Hexagonal TaWTe4 from first principles

TaWTe4 was built from TaWSe4 (P-6m2) by replacing Se by Te.

The geometry is from rev-vdW-DF2 (VASP, 450 eV cutoff) under symmetry constraints. Single-point runs followed with LAK (VASP).

Computing times, on virtual CPUs of a shared server
Method | k-points | One run
rev-vdW-DF2 (VASP) | 11×11×3 | 3.1 min on 1 CPU
LAK (VASP) | 11×11×3 | 4.3 min on 2 CPUs
One run is the wall time to compute the 6-atom cell from scratch, at fixed geometry with those k-points, plus any analysis of its bands, orbitals and charges, which differs between methods.

The density of states is a broadened average over interpolated bands, and can be 20% or more from the value at the Fermi level itself.

Hexagonal, P-6m2 (No. 187), with a = 3.618 Å, c = 14.001 Å
Te 2h (1/3, 2/3, 0.3676), 2g (0, 0, 0.1277)
Ta 1f (2/3, 1/3, 1/2)
W 1e (2/3, 1/3, 0)

Property | Method and value
Formation energy (eV/atom) | rev-vdW-DF2 gives −0.163
Volume per atom (Å³) | rev-vdW-DF2 gives 26.46
Density of states at E_F (states/eV per atom) | rev-vdW-DF2 gives 0.52, LAK gives 0.44

It has no band gap in rev-vdW-DF2, and the states at the Fermi level are mainly Ta d and Te p.